Relaxed structures: AgCu3Ni2Sn2

In AgCu3Ni2Sn2, every Ni atom was replaced by Co or Au. Each began in the structure of AgCu3Ni2Sn2, and the atoms and the lattice relaxed within its symmetry.

AgCu3Ni2Sn2 (Amm2), relaxed in PBEsol (SIESTA):
{"group": "Amm2", "cell": {"a": 4.312, "b": 5.611, "c": 9.288}, "sites": [["Ag", "2a", 0, 0, 0.8521], ["Cu", "2b", 0.5, 0, 0.1464], ["Cu", "4e", 0.5, 0.2431, 0.9186], ["Ni", "4d", 0, 0.2464, 0.5883], ["Sn", "2a", 0, 0, 0.3314], ["Sn", "2b", 0.5, 0, 0.6562]]}

AgCu3Co2Sn2 (Amm2), spin-polarized, relaxed in PBEsol (SIESTA):
{"group": "Amm2", "cell": {"a": 4.291, "b": 5.631, "c": 9.258}, "sites": [["Ag", "2a", 0, 0, 0.8473], ["Co", "4d", 0, 0.2458, 0.0885], ["Cu", "2b", 0.5, 0, 0.149], ["Cu", "4e", 0.5, 0.2342, 0.9195], ["Sn", "2a", 0, 0, 0.3361], ["Sn", "2b", 0.5, 0, 0.6515]]}

AgCu3Au2Sn2 (Amm2), unstable to distortion according to a learned potential, relaxed in PBEsol (SIESTA):
{"group": "Amm2", "cell": {"a": 4.425, "b": 5.881, "c": 10.056}, "sites": [["Ag", "2a", 0, 0, 0.8415], ["Au", "4d", 0, 0.2406, 0.0806], ["Cu", "2b", 0.5, 0, 0.1552], ["Cu", "4e", 0.5, 0.2416, 0.92], ["Sn", "2a", 0, 0, 0.3342], ["Sn", "2b", 0.5, 0, 0.6678]]}

AgCu3Au2Sn2 (Amm2), held on the lattice of AgCu3Ni2Sn2, relaxed in PBE (GPAW):
{"group": "Amm2", "cell": {"a": 4.389, "b": 5.692, "c": 9.461}, "sites": [["Ag", "2a", 0, 0, 0.8384], ["Au", "4d", 0, 0.2424, 0.0823], ["Cu", "2b", 0.5, 0, 0.1664], ["Cu", "4e", 0.5, 0.2489, 0.9145], ["Sn", "2a", 0, 0, 0.3356], ["Sn", "2b", 0.5, 0, 0.6659]]}

AgCu3Au2Sn2 (Amm2), held on the lattice of AgCu3Ni2Sn2, relaxed in PBEsol (SIESTA):
{"group": "Amm2", "cell": {"a": 4.311, "b": 5.608, "c": 9.292}, "sites": [["Ag", "2a", 0, 0, 0.8387], ["Au", "4d", 0, 0.2415, 0.0825], ["Cu", "2b", 0.5, 0, 0.1637], ["Cu", "4e", 0.5, 0.2445, 0.9154], ["Sn", "2a", 0, 0, 0.3362], ["Sn", "2b", 0.5, 0, 0.6654]]}
